Relaxed structures: Sr4ZrTi3O12

Biaxial strain was applied to Sr4ZrTi3O12 in the (010) plane. Positive strain is tensile. Indices refer to the conventional cell of the ordered crystal (Pmmm). On the cubic axes of the simpler crystal in which Ti and Zr aren't told apart, (010) is of the type {110}. The atoms and the rest of the lattice relaxed, so that the only stress is the imposed one.

Sr4ZrTi3O12 (Pmmm), unstable to distortion according to a learned potential, relaxed in r2SCAN (VASP):
{"group": "Pmmm", "cell": {"a": 3.993, "b": 5.609, "c": 11.224}, "sites": [["O", "1b", 0.5, 0, 0], ["O", "1d", 0.5, 0, 0.5], ["O", "2t", 0.5, 0.5, 0.2582], ["O", "4u", 0, 0.2474, 0.3773], ["O", "4u", 0, 0.2603, 0.1313], ["Sr", "1f", 0.5, 0.5, 0], ["Sr", "1h", 0.5, 0.5, 0.5], ["Sr", "2s", 0.5, 0, 0.2603], ["Ti", "1c", 0, 0, 0.5], ["Ti", "2r", 0, 0.5, 0.2549], ["Zr", "1a", 0, 0, 0]]}

Sr4ZrTi3O12 (Pmmm), -0.5% biaxial strain in the (010) plane, relaxed in r2SCAN (VASP):
{"group": "Pmmm", "cell": {"a": 3.973, "b": 5.627, "c": 11.168}, "sites": [["O", "1b", 0.5, 0, 0], ["O", "1d", 0.5, 0, 0.5], ["O", "2t", 0.5, 0.5, 0.2582], ["O", "4u", 0, 0.2473, 0.3772], ["O", "4u", 0, 0.2605, 0.1312], ["Sr", "1f", 0.5, 0.5, 0], ["Sr", "1h", 0.5, 0.5, 0.5], ["Sr", "2s", 0.5, 0, 0.26], ["Ti", "1c", 0, 0, 0.5], ["Ti", "2r", 0, 0.5, 0.2549], ["Zr", "1a", 0, 0, 0]]}

Sr4ZrTi3O12 (Pmmm), -0.5% biaxial strain in the (010) plane, relaxed in PBEsol (VASP):
{"group": "Pmmm", "cell": {"a": 3.956, "b": 5.603, "c": 11.12}, "sites": [["O", "1b", 0.5, 0, 0], ["O", "1d", 0.5, 0, 0.5], ["O", "2t", 0.5, 0.5, 0.2588], ["O", "4u", 0, 0.2472, 0.3772], ["O", "4u", 0, 0.2607, 0.1312], ["Sr", "1f", 0.5, 0.5, 0], ["Sr", "1h", 0.5, 0.5, 0.5], ["Sr", "2s", 0.5, 0, 0.2604], ["Ti", "1c", 0, 0, 0.5], ["Ti", "2r", 0, 0.5, 0.2551], ["Zr", "1a", 0, 0, 0]]}

Sr4ZrTi3O12 (Pmmm), +0.5% biaxial strain in the (010) plane, relaxed in r2SCAN (VASP):
{"group": "Pmmm", "cell": {"a": 4.013, "b": 5.591, "c": 11.28}, "sites": [["O", "1b", 0.5, 0, 0], ["O", "1d", 0.5, 0, 0.5], ["O", "2t", 0.5, 0.5, 0.2583], ["O", "4u", 0, 0.2475, 0.3774], ["O", "4u", 0, 0.2601, 0.1315], ["Sr", "1f", 0.5, 0.5, 0], ["Sr", "1h", 0.5, 0.5, 0.5], ["Sr", "2s", 0.5, 0, 0.2606], ["Ti", "1c", 0, 0, 0.5], ["Ti", "2r", 0, 0.5, 0.2549], ["Zr", "1a", 0, 0, 0]]}

Sr4ZrTi3O12 (Pmmm), +0.5% biaxial strain in the (010) plane, relaxed in PBEsol (VASP):
{"group": "Pmmm", "cell": {"a": 3.996, "b": 5.566, "c": 11.231}, "sites": [["O", "1b", 0.5, 0, 0], ["O", "1d", 0.5, 0, 0.5], ["O", "2t", 0.5, 0.5, 0.2589], ["O", "4u", 0, 0.2473, 0.3774], ["O", "4u", 0, 0.2603, 0.1315], ["Sr", "1f", 0.5, 0.5, 0], ["Sr", "1h", 0.5, 0.5, 0.5], ["Sr", "2s", 0.5, 0, 0.261], ["Ti", "1c", 0, 0, 0.5], ["Ti", "2r", 0, 0.5, 0.2551], ["Zr", "1a", 0, 0, 0]]}

Sr4ZrTi3O12 (Pmmm), +1% biaxial strain in the (010) plane, relaxed in r2SCAN (VASP):
{"group": "Pmmm", "cell": {"a": 4.033, "b": 5.573, "c": 11.336}, "sites": [["O", "1b", 0.5, 0, 0], ["O", "1d", 0.5, 0, 0.5], ["O", "2t", 0.5, 0.5, 0.2584], ["O", "4u", 0, 0.2475, 0.3774], ["O", "4u", 0, 0.26, 0.1316], ["Sr", "1f", 0.5, 0.5, 0], ["Sr", "1h", 0.5, 0.5, 0.5], ["Sr", "2s", 0.5, 0, 0.2609], ["Ti", "1c", 0, 0, 0.5], ["Ti", "2r", 0, 0.5, 0.2549], ["Zr", "1a", 0, 0, 0]]}

Sr4ZrTi3O12 (Pmmm), +1% biaxial strain in the (010) plane, relaxed in PBEsol (VASP):
{"group": "Pmmm", "cell": {"a": 4.016, "b": 5.548, "c": 11.287}, "sites": [["O", "1b", 0.5, 0, 0], ["O", "1d", 0.5, 0, 0.5], ["O", "2t", 0.5, 0.5, 0.259], ["O", "4u", 0, 0.2474, 0.3774], ["O", "4u", 0, 0.2601, 0.1316], ["Sr", "1f", 0.5, 0.5, 0], ["Sr", "1h", 0.5, 0.5, 0.5], ["Sr", "2s", 0.5, 0, 0.2613], ["Ti", "1c", 0, 0, 0.5], ["Ti", "2r", 0, 0.5, 0.2551], ["Zr", "1a", 0, 0, 0]]}

Sr4ZrTi3O12 (Pmmm), +1% biaxial strain in the (010) plane, other dimensions held, relaxed in r2SCAN (VASP):
{"group": "Pmmm", "cell": {"a": 4.033, "b": 5.609, "c": 11.336}, "sites": [["O", "1b", 0.5, 0, 0], ["O", "1d", 0.5, 0, 0.5], ["O", "2t", 0.5, 0.5, 0.2583], ["O", "4u", 0, 0.2474, 0.3774], ["O", "4u", 0, 0.2601, 0.1314], ["Sr", "1f", 0.5, 0.5, 0], ["Sr", "1h", 0.5, 0.5, 0.5], ["Sr", "2s", 0.5, 0, 0.2611], ["Ti", "1c", 0, 0, 0.5], ["Ti", "2r", 0, 0.5, 0.2547], ["Zr", "1a", 0, 0, 0]]}

Sr4ZrTi3O12 (Pmmm), +1% biaxial strain in the (010) plane, other dimensions held, relaxed in PBEsol (VASP):
{"group": "Pmmm", "cell": {"a": 4.016, "b": 5.585, "c": 11.287}, "sites": [["O", "1b", 0.5, 0, 0], ["O", "1d", 0.5, 0, 0.5], ["O", "2t", 0.5, 0.5, 0.259], ["O", "4u", 0, 0.2472, 0.3774], ["O", "4u", 0, 0.2604, 0.1314], ["Sr", "1f", 0.5, 0.5, 0], ["Sr", "1h", 0.5, 0.5, 0.5], ["Sr", "2s", 0.5, 0, 0.2616], ["Ti", "1c", 0, 0, 0.5], ["Ti", "2r", 0, 0.5, 0.2549], ["Zr", "1a", 0, 0, 0]]}
